Relaxed structures: Pd2AgCu3

The crystal structure of Pd2AgCu3 was changed from I4/mmm to P4/mmm or Fddd. The composition was held, and the atoms and the lattice relaxed within each structure's symmetry.

Pd2AgCu3 (I4/mmm), relaxed in r2SCAN (our DFT code):
{"group": "I4/mmm", "cell": {"a": 4.246, "c": 18.034}, "sites": [["Ag", "4e", 0, 0, 0.415], ["Cu", "4c", 0, 0.5, 0], ["Cu", "8g", 0, 0.5, 0.169], ["Pd", "4e", 0, 0, 0.0835], ["Pd", "4e", 0, 0, 0.2492]]}

Pd2AgCu3 (I4/mmm), relaxed in PBEsol (our DFT code):
{"group": "I4/mmm", "cell": {"a": 4.219, "c": 17.909}, "sites": [["Ag", "4e", 0, 0, 0.4151], ["Cu", "4c", 0, 0.5, 0], ["Cu", "8g", 0, 0.5, 0.1687], ["Pd", "4e", 0, 0, 0.0835], ["Pd", "4e", 0, 0, 0.2492]]}

Pd2AgCu3 (I4/mmm), relaxed in BEEF-vdW (VASP):
{"group": "I4/mmm", "cell": {"a": 4.34, "c": 18.454}, "sites": [["Ag", "4e", 0, 0, 0.4147], ["Cu", "4c", 0, 0.5, 0], ["Cu", "8g", 0, 0.5, 0.1693], ["Pd", "4e", 0, 0, 0.0836], ["Pd", "4e", 0, 0, 0.2492]]}

Pd2AgCu3 (I4/mmm), relaxed in r2SCAN+D3(BJ) (our DFT code):
{"group": "I4/mmm", "cell": {"a": 4.216, "c": 17.903}, "sites": [["Ag", "4e", 0, 0, 0.4151], ["Cu", "4c", 0, 0.5, 0], ["Cu", "8g", 0, 0.5, 0.1688], ["Pd", "4e", 0, 0, 0.0835], ["Pd", "4e", 0, 0, 0.2493]]}

Pd2AgCu3 (I4/mmm), relaxed in HSE06 (our DFT code):
{"group": "I4/mmm", "cell": {"a": 4.273, "c": 18.251}, "sites": [["Ag", "4e", 0, 0, 0.4146], ["Cu", "4c", 0, 0.5, 0], ["Cu", "8g", 0, 0.5, 0.1694], ["Pd", "4e", 0, 0, 0.0837], ["Pd", "4e", 0, 0, 0.2494]]}

Pd2AgCu3 (P4/mmm), relaxed in BEEF-vdW (VASP):
{"group": "P4/mmm", "cell": {"a": 3.093, "c": 9.102}, "sites": [["Ag", "1b", 0, 0, 0.5], ["Cu", "1c", 0.5, 0.5, 0], ["Cu", "2h", 0.5, 0.5, 0.3226], ["Pd", "2g", 0, 0, 0.1635]]}

Pd2AgCu3 (P4/mmm), relaxed in r2SCAN+D3(BJ) (our DFT code):
{"group": "P4/mmm", "cell": {"a": 3.001, "c": 8.85}, "sites": [["Ag", "1b", 0, 0, 0.5], ["Cu", "1c", 0.5, 0.5, 0], ["Cu", "2h", 0.5, 0.5, 0.3248], ["Pd", "2g", 0, 0, 0.1642]]}

Pd2AgCu3 (P4/mmm), relaxed in HSE06 (our DFT code):
{"group": "P4/mmm", "cell": {"a": 3.054, "c": 8.957}, "sites": [["Ag", "1b", 0, 0, 0.5], ["Cu", "1c", 0.5, 0.5, 0], ["Cu", "2h", 0.5, 0.5, 0.3223], ["Pd", "2g", 0, 0, 0.1637]]}

Pd2AgCu3 (Fddd), relaxed in PBEsol (our DFT code):
{"group": "Fddd", "origin": 2, "cell": {"a": 5.27, "b": 7.699, "c": 15.82}, "sites": [["Ag", "8a", 0.125, 0.125, 0.125], ["Cu", "8b", 0.125, 0.125, 0.625], ["Cu", "16g", 0.125, 0.125, 0.2924], ["Pd", "16g", 0.125, 0.125, 0.4594]]}

Pd2AgCu3 (Fddd), relaxed in BEEF-vdW (VASP):
{"group": "Fddd", "origin": 2, "cell": {"a": 5.426, "b": 7.936, "c": 16.258}, "sites": [["Ag", "8a", 0.125, 0.125, 0.125], ["Cu", "8b", 0.125, 0.125, 0.625], ["Cu", "16g", 0.125, 0.125, 0.2925], ["Pd", "16g", 0.125, 0.125, 0.4594]]}

Pd2AgCu3 (Fddd), relaxed in r2SCAN+D3(BJ) (our DFT code):
{"group": "Fddd", "origin": 2, "cell": {"a": 5.261, "b": 7.715, "c": 15.793}, "sites": [["Ag", "8a", 0.125, 0.125, 0.125], ["Cu", "8b", 0.125, 0.125, 0.625], ["Cu", "16g", 0.125, 0.125, 0.2924], ["Pd", "16g", 0.125, 0.125, 0.4593]]}

Pd2AgCu3 (Fddd), relaxed in HSE06 (our DFT code):
{"group": "Fddd", "origin": 2, "cell": {"a": 5.353, "b": 7.839, "c": 16.022}, "sites": [["Ag", "8a", 0.125, 0.125, 0.125], ["Cu", "8b", 0.125, 0.125, 0.625], ["Cu", "16g", 0.125, 0.125, 0.2926], ["Pd", "16g", 0.125, 0.125, 0.4592]]}
